Relaxed structures: CaI2

In CaI2, one I atom in 24 was replaced by S, Se or Te. All runs used one cell of 36 atoms, in which the atoms and the lattice relaxed.

S substituting for I in CaI2 (R-3m), 1 in 24, spin-polarized, relaxed in r2SCAN+D3(BJ) (our DFT code):
36
Lattice="6.7153 -6.4606 6.9984 -6.7153 -6.4606 6.9984 -6.7153 -9.0461 -6.9994" pbc="T T T"
I -8.945 -12.946 -1.798
I -4.486 -12.946 -1.798
I -6.715 -9.033 -1.776
I -2.24 -9.027 -1.801
Ca -2.23 -11.636 -0.081
Ca -8.953 -15.509 0.003
Ca -4.477 -15.509 0.003
Ca -6.715 -11.629 -0.028
Ca -4.476 -7.754 -0.002
Ca -2.238 -3.873 0.001
I -11.202 -14.207 1.743
I -2.229 -14.207 1.743
I -8.963 -10.351 1.731
I -4.468 -10.351 1.731
I 0 -10.345 1.734
I 0 -2.562 1.742
I -6.715 -14.204 1.753
I -2.23 -6.467 1.752
I -4.475 -15.488 5.197
I -6.715 -11.616 5.226
I -2.239 -11.628 5.232
I 2.239 -11.628 5.232
I -4.453 -7.758 5.213
I 0 -7.759 5.235
I 4.453 -7.758 5.213
S -6.715 -19.381 5.861
Ca -4.485 -18.096 6.918
Ca -6.715 -14.215 6.974
Ca -2.239 -14.215 6.996
Ca -4.477 -10.334 6.999
Ca 0 -10.341 6.995
I -4.485 -12.927 8.751
I 0 -12.914 8.778
I -2.227 -9.053 8.78
I 2.227 -9.053 8.78
Ca 0 -12.906 13.921

S substituting for I in CaI2 (R-3m), 1 in 24, spin-polarized, relaxed in rVV10 (our DFT code):
36
Lattice="6.7277 -6.4715 6.8818 -6.7277 -6.4715 6.8818 -6.7277 -9.0648 -6.8859" pbc="T T T"
I -8.946 -12.982 -1.819
I -4.51 -12.982 -1.819
I -6.728 -9.042 -1.783
I -2.257 -9.025 -1.828
Ca -2.21 -11.671 -0.13
Ca -8.966 -15.544 0.012
Ca -4.49 -15.544 0.012
Ca -6.728 -11.65 -0.021
Ca -4.485 -7.77 0.019
Ca -2.243 -3.876 0.016
I -11.229 -14.23 1.749
I -2.226 -14.23 1.749
I -9.001 -10.389 1.742
I -4.454 -10.389 1.742
I 0 -10.361 1.736
I -6.728 -14.231 1.779
I -2.224 -6.479 1.776
I 0 -2.533 1.753
I -4.471 -15.497 5.054
I -2.241 -11.652 5.109
I 2.241 -11.652 5.109
I -6.728 -11.62 5.09
I -4.443 -7.781 5.076
I 0 -7.787 5.106
I 4.443 -7.781 5.076
S -6.728 -19.414 5.667
Ca -4.517 -18.143 6.752
Ca -6.728 -14.234 6.844
Ca -2.242 -14.242 6.901
Ca 0 -10.367 6.896
Ca -4.485 -10.347 6.898
I -4.504 -12.951 8.658
I 0 -12.935 8.71
I -2.223 -9.074 8.706
I 2.223 -9.074 8.706
Ca 0 -12.898 13.637

S substituting for I in CaI2 (R-3m), 1 in 24, spin-polarized, relaxed in HSE06+D3 (VASP):
36
Lattice="6.774 -6.5021 7.1592 -6.774 -6.5021 7.1592 -6.774 -9.1392 -7.1924" pbc="T T T"
I -9.035 -13.046 -1.812
I -4.513 -13.046 -1.812
I -6.774 -9.112 -1.795
I -2.252 -9.118 -1.804
Ca -6.774 -11.729 -0.058
Ca -2.255 -11.733 -0.074
Ca -4.514 -7.822 -0.034
Ca -2.257 -3.908 -0.02
I -11.289 -14.339 1.716
I -6.774 -14.329 1.707
I -2.259 -14.339 1.716
I -9.028 -10.433 1.703
I -4.52 -10.433 1.703
I 0 -10.43 1.72
I -2.256 -6.524 1.721
I 0 -2.607 1.729
I -4.522 -15.621 5.355
I -6.774 -11.709 5.381
I -2.261 -11.711 5.381
I 2.261 -11.711 5.381
I -4.505 -7.798 5.383
I 0 -7.799 5.398
I 4.505 -7.798 5.383
S -6.774 -19.536 6.044
Ca -4.519 -18.235 7.085
Ca -6.774 -14.328 7.125
Ca -2.26 -14.324 7.125
Ca -4.517 -10.41 7.14
Ca 0 -10.414 7.131
Ca -2.26 -6.501 7.158
Ca 2.26 -6.501 7.158
I -4.518 -13.026 8.88
I 0 -13.015 8.892
I -2.249 -9.12 8.908
I 2.249 -9.12 8.908
Ca 0 -13.001 14.276

Se substituting for I in CaI2 (R-3m), 1 in 24, spin-polarized, relaxed in r2SCAN+D3(BJ) (our DFT code):
36
Lattice="6.7289 -6.475 6.9806 -6.7289 -6.475 6.9806 -6.7289 -9.065 -6.9804" pbc="T T T"
I -8.944 -12.975 -1.79
I -4.514 -12.975 -1.79
I -6.729 -9.048 -1.76
I -2.262 -9.023 -1.795
Ca -2.269 -11.638 -0.087
Ca -8.972 -15.542 0.011
Ca -4.486 -15.542 0.011
Ca -6.729 -11.653 -0.018
Ca -4.492 -7.763 0.012
Ca -2.249 -3.892 0.015
I -11.241 -14.228 1.715
I -2.217 -14.228 1.715
I -8.973 -10.367 1.741
I -4.485 -10.367 1.741
I 0 -10.38 1.707
I 0 -2.581 1.749
I -6.729 -14.235 1.758
I -2.233 -6.488 1.76
I -4.467 -15.498 5.186
I -2.236 -11.652 5.23
I 2.236 -11.652 5.23
I -6.729 -11.641 5.224
I -4.448 -7.8 5.205
I 0 -7.779 5.231
I 4.448 -7.8 5.205
Se -6.729 -19.426 5.653
Ca -4.46 -18.113 6.894
Ca -6.729 -6.506 6.897
Ca -6.729 -14.249 6.956
Ca -2.237 -14.238 6.993
Ca -4.48 -10.367 6.996
Ca 0 -10.359 6.994
I -4.496 -12.963 8.74
I 0 -12.932 8.778
I -2.232 -9.07 8.773
I 2.232 -9.07 8.773

Se substituting for I in CaI2 (R-3m), 1 in 24, spin-polarized, relaxed in rVV10 (our DFT code):
36
Lattice="6.7412 -6.4853 6.8658 -6.7412 -6.4853 6.8658 -6.7412 -9.0831 -6.8691" pbc="T T T"
I -8.945 -13.01 -1.81
I -4.537 -13.01 -1.81
I -6.741 -9.057 -1.771
I -2.278 -9.021 -1.822
Ca -2.254 -11.669 -0.132
Ca -8.985 -15.575 0.021
Ca -4.498 -15.575 0.021
Ca -6.741 -11.672 -0.01
Ca -4.502 -7.777 0.031
Ca -2.254 -3.897 0.03
I -11.271 -14.249 1.721
I -2.211 -14.249 1.721
I 0 -10.4 1.709
I -6.741 -14.26 1.785
I -9.01 -10.401 1.753
I -4.472 -10.401 1.753
I -2.227 -6.502 1.784
I 0 -2.555 1.761
I -4.463 -15.506 5.043
I -2.237 -11.674 5.106
I 2.237 -11.674 5.106
I -6.741 -11.645 5.092
I -4.437 -7.823 5.072
I 0 -7.804 5.106
I 4.437 -7.823 5.072
Se -6.741 -19.457 5.445
Ca -4.487 -18.154 6.734
Ca -6.741 -14.269 6.829
Ca -2.24 -14.263 6.897
Ca -4.487 -10.382 6.896
Ca 0 -10.382 6.894
I -4.514 -12.987 8.649
I 0 -12.952 8.712
I -2.228 -9.091 8.702
I 2.228 -9.091 8.702
Ca 0 -12.977 13.602

Se substituting for I in CaI2 (R-3m), 1 in 24, spin-polarized, relaxed in HSE06+D3 (VASP):
36
Lattice="6.7886 -6.5169 7.1361 -6.7886 -6.5169 7.1361 -6.7886 -9.1608 -7.1704" pbc="T T T"
I -9.034 -13.076 -1.805
I -4.543 -13.076 -1.805
I -6.789 -9.131 -1.779
I -2.273 -9.115 -1.798
Ca -2.296 -11.736 -0.081
Ca -9.054 -15.677 -0.032
Ca -4.523 -15.677 -0.032
Ca -6.789 -11.756 -0.047
Ca -4.531 -7.832 -0.021
Ca -2.267 -3.928 -0.005
I -11.33 -14.365 1.686
I -6.789 -14.367 1.709
I -2.248 -14.365 1.686
I 0 -10.467 1.692
I -9.04 -10.45 1.712
I -4.537 -10.45 1.712
I -2.26 -6.547 1.728
I 0 -2.63 1.738
I -4.515 -15.632 5.338
I -6.789 -11.736 5.374
I -2.259 -11.736 5.373
I 2.259 -11.736 5.373
I -4.502 -7.842 5.368
I 0 -7.819 5.387
I 4.502 -7.842 5.368
Se -6.789 -19.582 5.839
Ca -4.493 -18.253 7.055
Ca -6.789 -14.363 7.101
Ca -2.258 -14.349 7.115
Ca -4.521 -10.445 7.131
Ca 0 -10.432 7.123
Ca -6.789 -6.559 7.084
I -4.529 -13.063 8.864
I 0 -13.036 8.883
I -2.254 -9.137 8.893
I 2.254 -9.137 8.893

Te substituting for I in CaI2 (R-3m), 1 in 24, spin-polarized, relaxed in r2SCAN+D3(BJ) (our DFT code):
36
Lattice="6.7509 -6.494 6.9625 -6.7509 -6.494 6.9625 -6.7509 -9.0948 -6.9652" pbc="T T T"
I -8.946 -13.011 -1.777
I -4.556 -13.011 -1.777
I -2.293 -9.022 -1.783
I -6.751 -9.073 -1.738
Ca -2.323 -11.644 -0.085
Ca -9.002 -15.588 0.013
Ca -4.5 -15.588 0.013
Ca -6.751 -11.687 0.003
Ca -4.515 -7.776 0.029
Ca -2.262 -3.921 0.033
I -11.295 -14.264 1.678
I -2.207 -14.264 1.678
I 0 -10.43 1.675
I -6.751 -14.286 1.763
I -8.989 -10.386 1.759
I -4.512 -10.386 1.759
I -2.238 -6.519 1.77
I 0 -2.615 1.763
I -4.458 -15.516 5.179
I -6.751 -11.678 5.227
I -2.236 -11.687 5.227
I 2.236 -11.687 5.227
I -4.447 -7.857 5.205
I 4.447 -7.857 5.205
I 0 -7.8 5.227
Te -6.751 -19.488 5.31
Ca -4.428 -18.138 6.878
Ca -6.751 -14.298 6.939
Ca -6.751 -6.586 6.884
Ca -2.236 -14.27 6.991
Ca -4.489 -10.415 6.996
Ca 0 -10.382 6.981
I -4.513 -13.013 8.732
I 0 -12.956 8.773
I -2.237 -9.094 8.76
I 2.237 -9.094 8.76

Te substituting for I in CaI2 (R-3m), 1 in 24, spin-polarized, relaxed in rVV10 (our DFT code):
36
Lattice="6.7583 -6.5019 6.8637 -6.7583 -6.5019 6.8637 -6.7583 -9.1096 -6.8699" pbc="T T T"
I -8.953 -13.035 -1.798
I -4.563 -13.035 -1.798
I -6.758 -9.084 -1.763
I -2.297 -9.029 -1.811
Ca -2.309 -11.666 -0.102
Ca -9.01 -15.611 0.018
Ca -4.507 -15.611 0.018
Ca -6.758 -11.703 0.003
Ca -4.519 -7.79 0.03
Ca -2.265 -3.926 0.038
I -11.312 -14.283 1.698
I -2.204 -14.283 1.698
I 0 -10.439 1.699
I -6.758 -14.304 1.788
I -9.01 -10.408 1.774
I -4.507 -10.408 1.774
I -2.239 -6.528 1.793
I 0 -2.603 1.78
Te -6.758 -19.514 5.147
I -4.462 -15.531 5.053
I -6.758 -11.687 5.105
I -2.239 -11.704 5.105
I 2.239 -11.704 5.105
I -4.442 -7.87 5.087
I 4.442 -7.87 5.087
I 0 -7.814 5.11
Ca -4.449 -18.168 6.762
Ca -6.758 -14.314 6.837
Ca -6.758 -6.578 6.766
Ca -2.239 -14.292 6.894
Ca -4.494 -10.428 6.902
Ca 0 -10.401 6.884
I -4.52 -13.03 8.657
I 0 -12.977 8.704
I -2.234 -9.111 8.695
I 2.234 -9.111 8.695

Te substituting for I in CaI2 (R-3m), 1 in 24, spin-polarized, relaxed in HSE06+D3 (VASP):
36
Lattice="6.8106 -6.5382 7.1188 -6.8106 -6.5382 7.1188 -6.8106 -9.1924 -7.1548" pbc="T T T"
I -9.032 -13.118 -1.793
I -4.589 -13.118 -1.793
I -6.811 -9.157 -1.754
I -2.304 -9.11 -1.788
Ca -2.352 -11.743 -0.087
Ca -9.083 -15.728 -0.028
Ca -4.538 -15.728 -0.028
Ca -6.811 -11.794 -0.025
Ca -4.555 -7.846 0
Ca -2.282 -3.958 0.016
I -11.389 -14.402 1.641
I -2.232 -14.402 1.641
I -6.811 -14.42 1.716
I -9.058 -10.473 1.73
I -4.563 -10.473 1.73
I 0 -10.522 1.652
I -2.265 -6.579 1.742
I 0 -2.661 1.752
I -4.506 -15.649 5.331
I -6.811 -11.775 5.38
I -2.257 -11.774 5.376
I 2.257 -11.774 5.376
I -4.496 -7.908 5.366
I 4.496 -7.908 5.366
I 0 -7.846 5.385
Te -6.811 -19.651 5.5
Ca -4.458 -18.281 7.032
Ca -6.811 -14.413 7.087
Ca -2.256 -14.385 7.118
Ca -4.529 -10.496 7.135
Ca 0 -10.458 7.12
Ca -6.811 -6.648 7.061
I -4.546 -13.117 8.861
I 0 -13.066 8.885
I -2.262 -9.162 8.886
I 2.262 -9.162 8.886
